LaIrAl2 (R3m)

The starting structure is a calculated one from the Alexandria database (agm003168269).

We optimised the atoms and lattice with plane-wave r2SCAN in our DFT code, keeping the symmetry. We then ran the hybrid HSE06 (our DFT code) and the hybrid HISS+SOC (our DFT code) on the result. For comparison we relaxed it with PBEsol (our DFT code).

Computing times, on virtual CPUs of a shared AMD EPYC server
Method | k-points | One run
r2SCAN (our DFT code) | 10×10×10 | 44 s on 1 CPU
r2SCAN (GPAW) | 10×10×10 | not given
PBEsol (our DFT code) | 10×10×10 | 24 s on 1 CPU
r2SCAN (our DFT code, second run) | 10×10×10 | 29 s on 1 CPU
HSE06 (our DFT code) | 10×10×10 | 81 s on 8 CPUs
HISS+SOC (our DFT code) | 10×10×10 | 2.7 min on 16 CPUs
One run is the wall time to compute the 4-atom cell from scratch, at fixed geometry with those k-points, plus any analysis of its bands, orbitals and charges, which differs between methods.

The Fermi velocity is from interpolated bands, which at times puts it 10 to 20% too low. HSE06 tends to make a metal's bands too wide and its moments too large, so a GGA is often nearer to measurement. HISS+SOC tends to make a metal's bands too wide and its moments too large, so a GGA is often nearer to measurement. HISS is a doubly range-separated hybrid on PBE, with exact exchange only at middle range. The density of states is a broadened average over interpolated bands, and can be 20% or more from the value at the Fermi level itself.

The crystal is trigonal (R3m). Its primitive cell in extended XYZ format, in Å:
4
Lattice="2.183 3.7811 0 -2.183 3.7811 0 0 -2.5207 5.3353" pbc="T T T"
Al 0 2.521 2.19
Al 0 0 3.144
La 0 5.041 5.327
Ir 0 5.041 2.397

Property | Method and value
Formation energy (eV/atom) | r2SCAN gives −0.795, PBEsol gives −0.668
Volume per atom (Å³) | r2SCAN gives 22.02, PBEsol gives 21.41
Bulk modulus (GPa) | PBEsol gives 92
Density of states at E_F (states/eV per atom) | r2SCAN gives 0.66, HSE06 gives 0.58, PBEsol gives 0.71, HISS+SOC gives 0.55
Shear modulus (GPa) | PBEsol gives 38
Debye temperature from elasticity (K) | PBEsol gives 271
Highest phonon at Γ (cm⁻¹) | PBEsol gives 364
Mean Fermi velocity (10⁵ m/s) | r2SCAN gives 4.0, HSE06 gives 4.5, PBEsol gives 3.6, HISS+SOC gives 4.5

It has no band gap in r2SCAN. It has none in HSE06 or HISS+SOC either.

At 0 K, PBEsol finds no imaginary vibration at the zone centre, though the machine-learned potential MACE-MPA-0 finds a vibration that is very soft or unstable.